Relaxed structures: MgY

In MgY, every Mg atom was replaced by Zn, Hg or Tl. Each began in the structure of MgY, and the atoms and the lattice relaxed within its symmetry.

ZnY (Pm-3m), held on the lattice of MgY, relaxed in LDA (CP2K):
{"group": "Pm-3m", "cell": {"a": 3.73}, "sites": [["Y", "1a", 0, 0, 0], ["Zn", "1b", 0.5, 0.5, 0.5]]}
